Relaxed structures: ZnGeO3

In ZnGeO3, one Ge atom in 8 was replaced by Si, Ga or In. All runs used one cell of 40 atoms, in which the atoms and the lattice relaxed.

ZnGeO3 (R3c), relaxed in r2SCAN+SOC:
{"group": "R3c", "cell": {"a": 5.016, "c": 13.051}, "sites": [["Ge", "6a", 0, 0, 0.2766], ["O", "18b", 0.0116, 0.3875, 0.037], ["Zn", "6a", 0, 0, 0.0003]]}

Si substituting for Ge in ZnGeO3 (R3c), 1 in 8, relaxed in r2SCAN:
{"group": "R3", "cell": {"a": 9.99, "c": 12.975}, "sites": [["Ge", "3a", 0, 0, 0.2763], ["Ge", "9b", 0.0004, 0.5, 0.7769], ["Ge", "9b", 0.1664, 0.3341, 0.6098], ["O", "9b", 0.0256, 0.1721, 0.2026], ["O", "9b", 0.027, 0.3558, 0.7015], ["O", "9b", 0.0273, 0.8628, 0.7063], ["O", "9b", 0.0284, 0.6734, 0.2052], ["O", "9b", 0.1441, 0.4728, 0.2027], ["O", "9b", 0.1452, 0.674, 0.7037], ["O", "9b", 0.1569, 0.0231, 0.867], ["O", "9b", 0.1611, 0.1408, 0.3704], ["Si", "3a", 0, 0, 0.7769], ["Zn", "3a", 0, 0, 0.5013], ["Zn", "3a", 0, 0, 0.999], ["Zn", "9b", 0.0034, 0.5018, 0.501], ["Zn", "9b", 0.1672, 0.8301, 0.3361]]}

Si substituting for Ge in ZnGeO3 (R3c), 1 in 8, relaxed in PBEsol:
{"group": "R3", "cell": {"a": 10.014, "c": 13.011}, "sites": [["Ge", "3a", 0, 0, 0.2759], ["Ge", "9b", 0.0004, 0.5, 0.7765], ["Ge", "9b", 0.1663, 0.3341, 0.6094], ["O", "9b", 0.0248, 0.1728, 0.2031], ["O", "9b", 0.0262, 0.3543, 0.7019], ["O", "9b", 0.0265, 0.8618, 0.7066], ["O", "9b", 0.0275, 0.6741, 0.2056], ["O", "9b", 0.1456, 0.4735, 0.2032], ["O", "9b", 0.1468, 0.6747, 0.7041], ["O", "9b", 0.1562, 0.0219, 0.8672], ["O", "9b", 0.1603, 0.1416, 0.3709], ["Si", "3a", 0, 0, 0.7769], ["Zn", "3a", 0, 0, 0.5004], ["Zn", "3a", 0, 0, 0.9984], ["Zn", "9b", 0.0034, 0.5018, 0.5001], ["Zn", "9b", 0.1672, 0.8298, 0.3352]]}

Si substituting for Ge in ZnGeO3 (R3c), 1 in 8, relaxed in r2SCAN+SOC:
{"group": "R3", "cell": {"a": 9.99, "c": 12.974}, "sites": [["Ge", "3a", 0, 0, 0.2763], ["Ge", "9b", 0.0004, 0.5, 0.7769], ["Ge", "9b", 0.1664, 0.3341, 0.6098], ["O", "9b", 0.0256, 0.1721, 0.2026], ["O", "9b", 0.027, 0.3557, 0.7015], ["O", "9b", 0.0273, 0.8627, 0.7062], ["O", "9b", 0.0283, 0.6734, 0.2051], ["O", "9b", 0.1441, 0.4728, 0.2028], ["O", "9b", 0.1452, 0.6739, 0.7037], ["O", "9b", 0.1569, 0.0231, 0.867], ["O", "9b", 0.161, 0.1408, 0.3704], ["Si", "3a", 0, 0, 0.7769], ["Zn", "3a", 0, 0, 0.5013], ["Zn", "3a", 0, 0, 0.999], ["Zn", "9b", 0.0034, 0.5018, 0.501], ["Zn", "9b", 0.1672, 0.8301, 0.3361]]}

Si substituting for Ge in ZnGeO3 (R3c), 1 in 8, relaxed in HSE06:
{"group": "R3", "cell": {"a": 9.982, "c": 12.977}, "sites": [["Ge", "3a", 0, 0, 0.2764], ["Ge", "9b", 0.0004, 0.5, 0.7771], ["Ge", "9b", 0.1664, 0.3341, 0.61], ["O", "9b", 0.0261, 0.1719, 0.2027], ["O", "9b", 0.0276, 0.3565, 0.7016], ["O", "9b", 0.0279, 0.8633, 0.7064], ["O", "9b", 0.0289, 0.6732, 0.2052], ["O", "9b", 0.1434, 0.4722, 0.2028], ["O", "9b", 0.1445, 0.6738, 0.7037], ["O", "9b", 0.1571, 0.0238, 0.8671], ["O", "9b", 0.1612, 0.1402, 0.3704], ["Si", "3a", 0, 0, 0.7772], ["Zn", "3a", 0, 0, 0.501], ["Zn", "3a", 0, 0, 0.9986], ["Zn", "9b", 0.0035, 0.5019, 0.5006], ["Zn", "9b", 0.1673, 0.8301, 0.3358]]}

Ga substituting for Ge in ZnGeO3 (R3c), 1 in 8, relaxed in r2SCAN:
{"group": "R3", "cell": {"a": 10.035, "c": 13.156}, "sites": [["Ga", "3a", 0, 0, 0.773], ["Ge", "3a", 0, 0, 0.2766], ["Ge", "9b", 0.0009, 0.5006, 0.777], ["Ge", "9b", 0.0011, 0.5014, 0.2768], ["O", "9b", 0.0256, 0.6733, 0.2026], ["O", "9b", 0.0256, 0.3528, 0.7068], ["O", "9b", 0.0258, 0.1728, 0.2056], ["O", "9b", 0.03, 0.8491, 0.702], ["O", "9b", 0.147, 0.6703, 0.7043], ["O", "9b", 0.1476, 0.473, 0.2053], ["O", "9b", 0.1603, 0.1394, 0.3714], ["O", "9b", 0.1653, 0.0236, 0.8737], ["Zn", "3a", 0, 0, 0.4984], ["Zn", "3a", 0, 0, 0.9901], ["Zn", "9b", 0.0002, 0.5003, 0.9991], ["Zn", "9b", 0.0029, 0.5002, 0.497]]}

Ga substituting for Ge in ZnGeO3 (R3c), 1 in 8, relaxed in PBEsol:
{"group": "R3", "cell": {"a": 10.06, "c": 13.182}, "sites": [["Ga", "3a", 0, 0, 0.7724], ["Ge", "3a", 0, 0, 0.2762], ["Ge", "9b", 0.0009, 0.5014, 0.2765], ["Ge", "9b", 0.001, 0.5006, 0.7766], ["O", "9b", 0.025, 0.674, 0.2031], ["O", "9b", 0.025, 0.3514, 0.7071], ["O", "9b", 0.0252, 0.1735, 0.2059], ["O", "9b", 0.0292, 0.8478, 0.7025], ["O", "9b", 0.1482, 0.671, 0.7045], ["O", "9b", 0.1488, 0.4735, 0.2056], ["O", "9b", 0.1595, 0.1399, 0.3718], ["O", "9b", 0.1643, 0.0223, 0.8738], ["Zn", "3a", 0, 0, 0.4977], ["Zn", "3a", 0, 0, 0.9897], ["Zn", "9b", 0.0002, 0.5003, 0.9984], ["Zn", "9b", 0.0031, 0.5003, 0.4966]]}

Ga substituting for Ge in ZnGeO3 (R3c), 1 in 8, relaxed in r2SCAN+SOC:
{"group": "R3", "cell": {"a": 10.035, "c": 13.155}, "sites": [["Ga", "3a", 0, 0, 0.7731], ["Ge", "3a", 0, 0, 0.2765], ["Ge", "9b", 0.0009, 0.5005, 0.777], ["Ge", "9b", 0.0011, 0.5014, 0.2768], ["O", "9b", 0.0256, 0.3528, 0.7067], ["O", "9b", 0.0257, 0.6733, 0.2027], ["O", "9b", 0.0258, 0.1728, 0.2056], ["O", "9b", 0.03, 0.8492, 0.702], ["O", "9b", 0.147, 0.6703, 0.7043], ["O", "9b", 0.1475, 0.473, 0.2052], ["O", "9b", 0.1603, 0.1394, 0.3714], ["O", "9b", 0.1652, 0.0235, 0.8738], ["Zn", "3a", 0, 0, 0.4983], ["Zn", "3a", 0, 0, 0.9902], ["Zn", "9b", 0.0001, 0.5003, 0.9991], ["Zn", "9b", 0.003, 0.5003, 0.4971]]}

In substituting for Ge in ZnGeO3 (R3c), 1 in 8, relaxed in r2SCAN:
{"group": "R3", "cell": {"a": 10.102, "c": 13.328}, "sites": [["Ge", "3a", 0, 0, 0.2775], ["Ge", "9b", 0.0012, 0.5029, 0.2748], ["Ge", "9b", 0.1662, 0.8327, 0.1099], ["In", "3a", 0, 0, 0.7722], ["O", "9b", 0.0225, 0.6709, 0.1992], ["O", "9b", 0.0247, 0.3504, 0.7111], ["O", "9b", 0.0287, 0.1736, 0.2078], ["O", "9b", 0.0288, 0.8364, 0.6977], ["O", "9b", 0.1476, 0.6677, 0.7054], ["O", "9b", 0.1498, 0.4735, 0.2067], ["O", "9b", 0.1598, 0.1377, 0.3717], ["O", "9b", 0.169, 0.0185, 0.8797], ["Zn", "3a", 0, 0, 0.497], ["Zn", "3a", 0, 0, 0.9939], ["Zn", "9b", 0.0051, 0.5009, 0.9957], ["Zn", "9b", 0.1663, 0.3371, 0.8278]]}

In substituting for Ge in ZnGeO3 (R3c), 1 in 8, relaxed in PBEsol:
{"group": "R3", "cell": {"a": 10.125, "c": 13.346}, "sites": [["Ge", "3a", 0, 0, 0.277], ["Ge", "9b", 0.0009, 0.5025, 0.2747], ["Ge", "9b", 0.1663, 0.8329, 0.1095], ["In", "3a", 0, 0, 0.7711], ["O", "9b", 0.0222, 0.6719, 0.1999], ["O", "9b", 0.0242, 0.349, 0.711], ["O", "9b", 0.0278, 0.1743, 0.2079], ["O", "9b", 0.0282, 0.835, 0.6986], ["O", "9b", 0.1492, 0.6687, 0.7056], ["O", "9b", 0.1509, 0.4741, 0.2071], ["O", "9b", 0.1591, 0.1383, 0.372], ["O", "9b", 0.1677, 0.0171, 0.8798], ["Zn", "3a", 0, 0, 0.4964], ["Zn", "3a", 0, 0, 0.9928], ["Zn", "9b", 0.0051, 0.5011, 0.995], ["Zn", "9b", 0.1664, 0.3367, 0.8275]]}

In substituting for Ge in ZnGeO3 (R3c), 1 in 8, relaxed in r2SCAN+SOC:
{"group": "R3", "cell": {"a": 10.102, "c": 13.327}, "sites": [["Ge", "3a", 0, 0, 0.2774], ["Ge", "9b", 0.0012, 0.5029, 0.2747], ["Ge", "9b", 0.1662, 0.8327, 0.1099], ["In", "3a", 0, 0, 0.7722], ["O", "9b", 0.0225, 0.6708, 0.1992], ["O", "9b", 0.0247, 0.3504, 0.7111], ["O", "9b", 0.0287, 0.1736, 0.2078], ["O", "9b", 0.0288, 0.8364, 0.6977], ["O", "9b", 0.1477, 0.6677, 0.7054], ["O", "9b", 0.1497, 0.4735, 0.2068], ["O", "9b", 0.1598, 0.1377, 0.3717], ["O", "9b", 0.169, 0.0185, 0.8797], ["Zn", "3a", 0, 0, 0.497], ["Zn", "3a", 0, 0, 0.9938], ["Zn", "9b", 0.0052, 0.5009, 0.9958], ["Zn", "9b", 0.1663, 0.3371, 0.8278]]}
